Relaxed structures: Rb5AgO2Te

In Rb5AgO2Te, every Ag atom was replaced by Na, K, Cu or Au. Each began in the structure of Rb5AgO2Te, and the atoms and the lattice relaxed within its symmetry.

Rb5AgO2Te (P4/mmm), relaxed in mBEEF (VASP):
{"group": "P4/mmm", "cell": {"a": 5.723, "c": 9.662}, "sites": [["Ag", "1b", 0, 0, 0.5], ["O", "2g", 0, 0, 0.2926], ["Rb", "1a", 0, 0, 0], ["Rb", "4i", 0, 0.5, 0.2607], ["Te", "1c", 0.5, 0.5, 0]]}

Rb5AgO2Te (P4/mmm), relaxed in HISS (our DFT code):
{"group": "P4/mmm", "cell": {"a": 5.624, "c": 9.64}, "sites": [["Ag", "1b", 0, 0, 0.5], ["O", "2g", 0, 0, 0.2921], ["Rb", "1a", 0, 0, 0], ["Rb", "4i", 0, 0.5, 0.2579], ["Te", "1c", 0.5, 0.5, 0]]}

Rb5NaO2Te (P4/mmm), relaxed in mBEEF (VASP):
{"group": "P4/mmm", "cell": {"a": 5.644, "c": 10.351}, "sites": [["Na", "1b", 0, 0, 0.5], ["O", "2g", 0, 0, 0.2918], ["Rb", "1a", 0, 0, 0], ["Rb", "4i", 0, 0.5, 0.2426], ["Te", "1c", 0.5, 0.5, 0]]}

Rb5NaO2Te (P4/mmm), relaxed in HISS (our DFT code):
{"group": "P4/mmm", "cell": {"a": 5.527, "c": 10.358}, "sites": [["Na", "1b", 0, 0, 0.5], ["O", "2g", 0, 0, 0.2923], ["Rb", "1a", 0, 0, 0], ["Rb", "4i", 0, 0.5, 0.2408], ["Te", "1c", 0.5, 0.5, 0]]}

Rb5KO2Te (P4/mmm), relaxed in PBEsol (our DFT code):
{"group": "P4/mmm", "cell": {"a": 5.462, "c": 11.206}, "sites": [["K", "1b", 0, 0, 0.5], ["O", "2g", 0, 0, 0.2747], ["Rb", "1a", 0, 0, 0], ["Rb", "4i", 0, 0.5, 0.2222], ["Te", "1c", 0.5, 0.5, 0]]}

Rb5KO2Te (P4/mmm), relaxed in r2SCAN (our DFT code):
{"group": "P4/mmm", "cell": {"a": 5.519, "c": 11.323}, "sites": [["K", "1b", 0, 0, 0.5], ["O", "2g", 0, 0, 0.2753], ["Rb", "1a", 0, 0, 0], ["Rb", "4i", 0, 0.5, 0.2226], ["Te", "1c", 0.5, 0.5, 0]]}

Rb5KO2Te (P4/mmm), relaxed in mBEEF (VASP):
{"group": "P4/mmm", "cell": {"a": 5.572, "c": 11.443}, "sites": [["K", "1b", 0, 0, 0.5], ["O", "2g", 0, 0, 0.2763], ["Rb", "1a", 0, 0, 0], ["Rb", "4i", 0, 0.5, 0.2237], ["Te", "1c", 0.5, 0.5, 0]]}

Rb5KO2Te (P4/mmm), relaxed in HISS (our DFT code):
{"group": "P4/mmm", "cell": {"a": 5.486, "c": 11.26}, "sites": [["K", "1b", 0, 0, 0.5], ["O", "2g", 0, 0, 0.277], ["Rb", "1a", 0, 0, 0], ["Rb", "4i", 0, 0.5, 0.2236], ["Te", "1c", 0.5, 0.5, 0]]}

Rb5CuO2Te (P4/mmm), relaxed in mBEEF (VASP):
{"group": "P4/mmm", "cell": {"a": 5.73, "c": 9.325}, "sites": [["Cu", "1b", 0, 0, 0.5], ["O", "2g", 0, 0, 0.3062], ["Rb", "1a", 0, 0, 0], ["Rb", "4i", 0, 0.5, 0.2696], ["Te", "1c", 0.5, 0.5, 0]]}

Rb5CuO2Te (P4/mmm), relaxed in HISS (our DFT code):
{"group": "P4/mmm", "cell": {"a": 5.63, "c": 9.249}, "sites": [["Cu", "1b", 0, 0, 0.5], ["O", "2g", 0, 0, 0.3066], ["Rb", "1a", 0, 0, 0], ["Rb", "4i", 0, 0.5, 0.2679], ["Te", "1c", 0.5, 0.5, 0]]}

Rb5AuO2Te (P4/mmm), relaxed in mBEEF (VASP):
{"group": "P4/mmm", "cell": {"a": 5.736, "c": 9.548}, "sites": [["Au", "1b", 0, 0, 0.5], ["O", "2g", 0, 0, 0.2913], ["Rb", "1a", 0, 0, 0], ["Rb", "4i", 0, 0.5, 0.2651], ["Te", "1c", 0.5, 0.5, 0]]}

Rb5AuO2Te (P4/mmm), relaxed in HISS (our DFT code):
{"group": "P4/mmm", "cell": {"a": 5.647, "c": 9.51}, "sites": [["Au", "1b", 0, 0, 0.5], ["O", "2g", 0, 0, 0.2911], ["Rb", "1a", 0, 0, 0], ["Rb", "4i", 0, 0.5, 0.2621], ["Te", "1c", 0.5, 0.5, 0]]}

Rb5AuO2Te (P4/mmm), held on the lattice of Rb5AgO2Te, relaxed in HSE06 (our DFT code):
{"group": "P4/mmm", "cell": {"a": 5.666, "c": 9.662}, "sites": [["Au", "1b", 0, 0, 0.5], ["O", "2g", 0, 0, 0.2927], ["Rb", "1a", 0, 0, 0], ["Rb", "4i", 0, 0.5, 0.2631], ["Te", "1c", 0.5, 0.5, 0]]}

Rb5AuO2Te (P4/mmm), held on the lattice of Rb5AgO2Te, relaxed in PBEsol (our DFT code):
{"group": "P4/mmm", "cell": {"a": 5.609, "c": 9.488}, "sites": [["Au", "1b", 0, 0, 0.5], ["O", "2g", 0, 0, 0.2894], ["Rb", "1a", 0, 0, 0], ["Rb", "4i", 0, 0.5, 0.2637], ["Te", "1c", 0.5, 0.5, 0]]}

Rb5AuO2Te (P4/mmm), held on the lattice of Rb5AgO2Te, relaxed in r2SCAN (our DFT code):
{"group": "P4/mmm", "cell": {"a": 5.657, "c": 9.6}, "sites": [["Au", "1b", 0, 0, 0.5], ["O", "2g", 0, 0, 0.2908], ["Rb", "1a", 0, 0, 0], ["Rb", "4i", 0, 0.5, 0.2646], ["Te", "1c", 0.5, 0.5, 0]]}

Rb5AuO2Te (P4/mmm), held on the lattice of Rb5AgO2Te, relaxed in mBEEF (VASP):
{"group": "P4/mmm", "cell": {"a": 5.723, "c": 9.663}, "sites": [["Au", "1b", 0, 0, 0.5], ["O", "2g", 0, 0, 0.2934], ["Rb", "1a", 0, 0, 0], ["Rb", "4i", 0, 0.5, 0.2653], ["Te", "1c", 0.5, 0.5, 0]]}

Rb5AuO2Te (P4/mmm), held on the lattice of Rb5AgO2Te, relaxed in HISS (our DFT code):
{"group": "P4/mmm", "cell": {"a": 5.625, "c": 9.64}, "sites": [["Au", "1b", 0, 0, 0.5], ["O", "2g", 0, 0, 0.2935], ["Rb", "1a", 0, 0, 0], ["Rb", "4i", 0, 0.5, 0.2624], ["Te", "1c", 0.5, 0.5, 0]]}
